Relaxed structures: CaZrO3

In CaZrO3, one Zr atom in 8 was replaced by K, Ru or Au. All runs used one cell of 40 atoms, in which the atoms and the lattice relaxed.

K substituting for Zr in CaZrO3 (Pnma), 1 in 8, spin-polarized, relaxed in HSE06:
40
Lattice="-5.802 0.0158 -5.6274 5.8202 0.0179 -5.6463 0.0076 -8.1387 -5.6125" pbc="T T T"
K 0.073 -7.938 -16.71
Ca 0.24 -5.794 -13.946
O -0.178 -6.138 -11.744
Ca -2.48 -5.887 -11.254
Ca 3.084 -6.191 -11.201
Zr 0.078 -3.996 -11.176
O 0.391 -2.213 -10.496
O -3.38 -7.805 -10.405
O 1.733 -7.811 -10.23
O 1.747 -4.668 -10.055
O -4.112 -4.61 -10.104
O -1.201 -7.785 -9.614
O -1.181 -4.589 -9.559
O 4.732 -4.259 -9.495
O 4.357 -7.057 -9.352
O -2.576 -2.098 -9.115
O 3.089 -2.058 -8.995
Ca 0.328 -6.214 -8.668
Zr 2.908 -4.02 -8.461
Zr -2.975 -0.137 -8.454
Zr -2.876 -4.112 -8.441
Zr 2.888 0.01 -8.371
Ca -0.244 -2.153 -8.322
O 2.735 -6.156 -7.893
O -3.215 -6.108 -7.881
O 1.042 -0.354 -7.535
O -4.606 -3.676 -7.29
O 1.303 -3.569 -7.211
O -1.652 -0.627 -6.902
O -1.669 -3.644 -6.777
O 3.909 -0.492 -6.812
O 4.126 -3.726 -6.719
O -0.569 -5.738 -6.516
Ca 2.687 -2.055 -5.737
Ca -3.222 -1.898 -5.657
Zr -0.017 -0.019 -5.749
Zr 0.034 -3.941 -5.526
O 0.272 -1.997 -5.071
Ca -0.346 -1.996 -2.676
O 1.186 -0.516 -1.904

K substituting for Zr in CaZrO3 (Pnma), 1 in 8, spin-polarized, relaxed in PBEsol:
40
Lattice="-5.7826 0.0178 -5.6071 5.8027 0.0229 -5.6279 0.0064 -8.0812 -5.588" pbc="T T T"
K 0.072 -7.853 -16.647
Ca 0.226 -5.779 -13.907
O -0.187 -6.092 -11.718
Ca 3.108 -6.153 -11.154
Ca -2.463 -5.866 -11.191
Zr 0.08 -3.969 -11.136
O -3.367 -7.753 -10.357
O 0.401 -2.175 -10.449
O 1.765 -7.789 -10.242
O -4.082 -4.602 -10.067
O 1.753 -4.65 -10.024
O -1.163 -7.726 -9.559
O -1.166 -4.561 -9.506
O 4.736 -4.229 -9.436
O 4.322 -7.003 -9.301
O -2.574 -2.088 -9.1
O 3.091 -2.036 -8.977
Ca 0.32 -6.17 -8.557
Zr -2.883 -4.083 -8.414
Zr 2.909 -3.986 -8.432
Zr -2.943 -0.132 -8.447
Zr 2.862 0.024 -8.363
Ca -0.251 -2.154 -8.296
O -3.227 -6.061 -7.829
O 2.726 -6.108 -7.838
O 1.029 -0.373 -7.525
O -4.598 -3.612 -7.267
O 1.303 -3.545 -7.187
O -1.656 -0.66 -6.874
O -1.666 -3.548 -6.751
O 3.919 -0.5 -6.808
O 4.107 -3.688 -6.681
O -0.605 -5.664 -6.486
Ca 2.671 -2.026 -5.728
Zr 0.002 -0.029 -5.735
Ca -3.214 -1.868 -5.605
Zr 0.044 -3.95 -5.501
O 0.274 -1.989 -5.039
Ca -0.352 -1.962 -2.669
O 1.12 -0.387 -1.964

K substituting for Zr in CaZrO3 (Pnma), 1 in 8, spin-polarized, relaxed in r2SCAN:
40
Lattice="-5.813 0.0153 -5.6291 5.8327 0.0226 -5.6494 0.0047 -8.1306 -5.6118" pbc="T T T"
K 0.073 -7.909 -16.711
Ca 0.243 -5.809 -13.96
O -0.185 -6.128 -11.761
Ca 3.111 -6.187 -11.202
Ca -2.476 -5.892 -11.248
Zr 0.077 -3.989 -11.182
O 0.394 -2.195 -10.495
O -3.396 -7.798 -10.409
O 1.746 -7.808 -10.248
O 1.758 -4.667 -10.067
O -4.111 -4.623 -10.112
O -1.192 -7.764 -9.608
O -1.175 -4.587 -9.549
O 4.751 -4.262 -9.485
O 4.362 -7.052 -9.349
O -2.582 -2.099 -9.127
O 3.105 -2.049 -9.013
Ca 0.332 -6.206 -8.641
Zr 2.916 -4.01 -8.467
Zr -2.973 -0.137 -8.463
Zr -2.888 -4.11 -8.446
Zr 2.89 0.016 -8.383
Ca -0.255 -2.154 -8.328
O -3.231 -6.101 -7.87
O 2.73 -6.146 -7.878
O 1.038 -0.358 -7.551
O -4.621 -3.652 -7.298
O 1.301 -3.559 -7.22
O -1.66 -0.641 -6.899
O -1.682 -3.614 -6.77
O 3.923 -0.491 -6.816
O 4.127 -3.708 -6.712
O -0.586 -5.724 -6.519
Zr -0.01 -0.021 -5.753
Ca 2.684 -2.044 -5.742
Ca -3.24 -1.892 -5.657
Zr 0.039 -3.953 -5.524
O 0.279 -1.998 -5.058
Ca -0.353 -1.989 -2.671
O 1.168 -0.481 -1.921

Ru substituting for Zr in CaZrO3 (Pnma), 1 in 8, spin-polarized, relaxed in HSE06:
{"group": "P-1", "cell": {"a": 7.983, "b": 7.987, "c": 9.692, "alpha": 113.69, "beta": 113.24, "gamma": 91.81}, "sites": [["Ca", "2i", 0.0895, 0.1388, 0.7591], ["Ca", "2i", 0.1049, 0.666, 0.7561], ["Ca", "2i", 0.3867, 0.8469, 0.2435], ["Ca", "2i", 0.3996, 0.3508, 0.2478], ["O", "2i", 0.0323, 0.8297, 0.5628], ["O", "2i", 0.0494, 0.5922, 0.2494], ["O", "2i", 0.0683, 0.7785, 0.0481], ["O", "2i", 0.1494, 0.1774, 0.2373], ["O", "2i", 0.2229, 0.5215, 0.5502], ["O", "2i", 0.2244, 0.0217, 0.9529], ["O", "2i", 0.2688, 0.9693, 0.439], ["O", "2i", 0.2797, 0.4852, 0.0614], ["O", "2i", 0.3392, 0.2956, 0.7494], ["O", "2i", 0.4229, 0.7192, 0.9424], ["O", "2i", 0.4447, 0.9071, 0.7494], ["O", "2i", 0.4744, 0.6711, 0.4485], ["Ru", "1a", 0, 0, 0], ["Zr", "1c", 0, 0.5, 0], ["Zr", "1d", 0.5, 0, 0], ["Zr", "1e", 0.5, 0.5, 0], ["Zr", "2i", 0.2476, 0.7484, 0.4989], ["Zr", "2i", 0.2505, 0.2489, 0.5047]]}

Ru substituting for Zr in CaZrO3 (Pnma), 1 in 8, spin-polarized, relaxed in PBEsol:
{"group": "P-1", "cell": {"a": 7.958, "b": 7.963, "c": 9.645, "alpha": 113.62, "beta": 113.15, "gamma": 91.98}, "sites": [["Ca", "2i", 0.0878, 0.1391, 0.7601], ["Ca", "2i", 0.1046, 0.6681, 0.7569], ["Ca", "2i", 0.3873, 0.8449, 0.2432], ["Ca", "2i", 0.4021, 0.3503, 0.2484], ["O", "2i", 0.0339, 0.8318, 0.5661], ["O", "2i", 0.0458, 0.5917, 0.2495], ["O", "2i", 0.0693, 0.7789, 0.0484], ["O", "2i", 0.1513, 0.1789, 0.2383], ["O", "2i", 0.2231, 0.5228, 0.5528], ["O", "2i", 0.2243, 0.0211, 0.9521], ["O", "2i", 0.268, 0.968, 0.4361], ["O", "2i", 0.2811, 0.4862, 0.0646], ["O", "2i", 0.338, 0.2919, 0.7497], ["O", "2i", 0.421, 0.7174, 0.9395], ["O", "2i", 0.4472, 0.9084, 0.7491], ["O", "2i", 0.4732, 0.6688, 0.4465], ["Ru", "1a", 0, 0, 0], ["Zr", "1c", 0, 0.5, 0], ["Zr", "1d", 0.5, 0, 0], ["Zr", "1e", 0.5, 0.5, 0], ["Zr", "2i", 0.2471, 0.7485, 0.4987], ["Zr", "2i", 0.2505, 0.2492, 0.5052]]}

Ru substituting for Zr in CaZrO3 (Pnma), 1 in 8, spin-polarized, relaxed in r2SCAN:
{"group": "P-1", "cell": {"a": 7.996, "b": 8.002, "c": 9.697, "alpha": 113.65, "beta": 113.17, "gamma": 91.93}, "sites": [["Ca", "2i", 0.0882, 0.1395, 0.7594], ["Ca", "2i", 0.1045, 0.6674, 0.7566], ["Ca", "2i", 0.3878, 0.8456, 0.2438], ["Ca", "2i", 0.4014, 0.3504, 0.2482], ["O", "2i", 0.0331, 0.8313, 0.5644], ["O", "2i", 0.0474, 0.5918, 0.2495], ["O", "2i", 0.0703, 0.7788, 0.0488], ["O", "2i", 0.1508, 0.1791, 0.238], ["O", "2i", 0.2229, 0.5223, 0.5521], ["O", "2i", 0.2245, 0.0224, 0.9521], ["O", "2i", 0.269, 0.9689, 0.4379], ["O", "2i", 0.2802, 0.4847, 0.0628], ["O", "2i", 0.3385, 0.2935, 0.7496], ["O", "2i", 0.4213, 0.7183, 0.9411], ["O", "2i", 0.4463, 0.9078, 0.7493], ["O", "2i", 0.4736, 0.6695, 0.4471], ["Ru", "1a", 0, 0, 0], ["Zr", "1c", 0, 0.5, 0], ["Zr", "1d", 0.5, 0, 0], ["Zr", "1e", 0.5, 0.5, 0], ["Zr", "2i", 0.2473, 0.7484, 0.4989], ["Zr", "2i", 0.2505, 0.2492, 0.505]]}

Au substituting for Zr in CaZrO3 (Pnma), 1 in 8, spin-polarized, relaxed in HSE06:
{"group": "P-1", "cell": {"a": 7.961, "b": 8.08, "c": 9.708, "alpha": 113.37, "beta": 113.52, "gamma": 92.09}, "sites": [["Au", "1a", 0, 0, 0], ["Ca", "2i", 0.1448, 0.5964, 0.748], ["Ca", "2i", 0.1557, 0.1052, 0.7505], ["Ca", "2i", 0.3314, 0.3867, 0.2434], ["Ca", "2i", 0.3485, 0.9063, 0.2425], ["O", "2i", 0.0258, 0.7109, 0.9395], ["O", "2i", 0.0259, 0.2245, 0.5523], ["O", "2i", 0.0895, 0.0509, 0.2421], ["O", "2i", 0.1732, 0.4728, 0.4456], ["O", "2i", 0.2021, 0.6598, 0.2514], ["O", "2i", 0.2211, 0.4173, 0.9432], ["O", "2i", 0.2725, 0.0741, 0.0519], ["O", "2i", 0.3055, 0.8449, 0.7508], ["O", "2i", 0.3273, 0.0297, 0.553], ["O", "2i", 0.4096, 0.4483, 0.7486], ["O", "2i", 0.4698, 0.269, 0.4375], ["O", "2i", 0.4774, 0.7754, 0.0527], ["Zr", "1c", 0, 0.5, 0], ["Zr", "1d", 0.5, 0, 0], ["Zr", "1e", 0.5, 0.5, 0], ["Zr", "2i", 0.2518, 0.7513, 0.4989], ["Zr", "2i", 0.2538, 0.253, 0.5023]]}

Au substituting for Zr in CaZrO3 (Pnma), 1 in 8, spin-polarized, relaxed in PBEsol (doubtful):
{"group": "P-1", "cell": {"a": 7.977, "b": 8.017, "c": 9.671, "alpha": 113.31, "beta": 113.59, "gamma": 92.07}, "sites": [["Au", "1a", 0, 0, 0], ["Ca", "2i", 0.1449, 0.5949, 0.7506], ["Ca", "2i", 0.1572, 0.105, 0.7521], ["Ca", "2i", 0.3338, 0.3886, 0.2461], ["Ca", "2i", 0.3498, 0.9086, 0.2447], ["O", "2i", 0.0239, 0.7173, 0.9439], ["O", "2i", 0.0279, 0.2252, 0.5558], ["O", "2i", 0.09, 0.0504, 0.2434], ["O", "2i", 0.1694, 0.47, 0.441], ["O", "2i", 0.2038, 0.6588, 0.2506], ["O", "2i", 0.2193, 0.4189, 0.9394], ["O", "2i", 0.2813, 0.079, 0.0555], ["O", "2i", 0.2999, 0.8421, 0.7496], ["O", "2i", 0.3292, 0.0299, 0.5539], ["O", "2i", 0.4102, 0.4529, 0.7487], ["O", "2i", 0.471, 0.271, 0.4387], ["O", "2i", 0.4784, 0.7768, 0.0577], ["Zr", "1c", 0, 0.5, 0], ["Zr", "1d", 0.5, 0, 0], ["Zr", "1e", 0.5, 0.5, 0], ["Zr", "2i", 0.2507, 0.7506, 0.4991], ["Zr", "2i", 0.2533, 0.2534, 0.5027]]}

Au substituting for Zr in CaZrO3 (Pnma), 1 in 8, spin-polarized, relaxed in r2SCAN:
{"group": "P-1", "cell": {"a": 7.981, "b": 8.087, "c": 9.719, "alpha": 113.31, "beta": 113.52, "gamma": 92.2}, "sites": [["Au", "1a", 0, 0, 0], ["Ca", "2i", 0.1454, 0.5949, 0.7478], ["Ca", "2i", 0.1572, 0.1046, 0.7508], ["Ca", "2i", 0.3306, 0.3877, 0.244], ["Ca", "2i", 0.3481, 0.9073, 0.2424], ["O", "2i", 0.0267, 0.2244, 0.554], ["O", "2i", 0.027, 0.7113, 0.9392], ["O", "2i", 0.0894, 0.05, 0.2431], ["O", "2i", 0.1715, 0.4721, 0.4445], ["O", "2i", 0.2037, 0.66, 0.2512], ["O", "2i", 0.2202, 0.4161, 0.9418], ["O", "2i", 0.2754, 0.0768, 0.0537], ["O", "2i", 0.3033, 0.844, 0.7506], ["O", "2i", 0.3291, 0.0305, 0.5544], ["O", "2i", 0.4105, 0.4505, 0.7487], ["O", "2i", 0.4699, 0.2699, 0.437], ["O", "2i", 0.4772, 0.7758, 0.0543], ["Zr", "1c", 0, 0.5, 0], ["Zr", "1d", 0.5, 0, 0], ["Zr", "1e", 0.5, 0.5, 0], ["Zr", "2i", 0.2516, 0.7512, 0.4989], ["Zr", "2i", 0.254, 0.2531, 0.5026]]}
